Ti4W5 (I4/mmm)

Ti4W5 was built from Ta4W5 (I4/mmm) by replacing Ta by Ti.

We optimised the atoms and lattice with plane-wave r2SCAN, keeping the symmetry. For comparison we relaxed it with the hybrid HSE06, PBEsol and the machine-learned potential MACE-MPA-0.

Computing times, on virtual CPUs of a shared Intel Xeon server
Method | k-points | One run
r2SCAN | 11×11×11 | 2.7 min on 1 CPU
PBEsol | 11×11×11 | 2.1 min on 1 CPU
r2SCAN+SOC | 11×11×11 | 2 min on 4 CPUs
HSE06 | 10×10×10 | 89 s on 16 CPUs
HISS | 10×10×10 | 2 min on 16 CPUs
MACE-MPA-0 | n/a | under 1 s on 1 CPU
One run is the wall time to compute the 9-atom cell from scratch, at fixed geometry with those k-points, plus any analysis of its bands, orbitals and charges, which differs between methods.

HSE06 tends to make a metal's bands too wide and its moments too large, so a GGA is often nearer to measurement. The density of states is a broadened average over interpolated bands, and can be 20% or more from the value at the Fermi level itself.

Tetragonal, I4/mmm (No. 139), with a = 9.581 Å, c = 3.163 Å
Ti 8i (0, 0.324, 0)
W 2a (0, 0, 0), 8h (0.331, 0.331, 0)

Property | Method and value
Formation energy (eV/atom) | r2SCAN gives 0.003, HSE06 gives 0.047, PBEsol gives −0.021, MACE-MPA-0 gives −0.020
Volume per atom (Å³) | r2SCAN gives 16.13, HSE06 gives 16.11, PBEsol gives 15.79, MACE-MPA-0 gives 16.34
Bulk modulus (GPa) | r2SCAN gives 202, PBEsol gives 206, MACE-MPA-0 gives 197
Density of states at E_F (states/eV per atom) | r2SCAN gives 1.18, HSE06 gives 0.87, PBEsol gives 1.26
Shear modulus (GPa) | r2SCAN gives 61, PBEsol gives 61, MACE-MPA-0 gives 64
Debye temperature from elasticity (K) | r2SCAN gives 291, PBEsol gives 291, MACE-MPA-0 gives 299
Highest phonon at Γ (cm⁻¹) | PBEsol gives 264, MACE-MPA-0 gives 239

It has no band gap in r2SCAN, and the states at the Fermi level are mainly Ti d and W d. It has none in HSE06 or HISS either. The force field EAM disagrees on the shear modulus, giving 86 GPa.

At 0 K, PBEsol finds no imaginary vibration at the zone centre.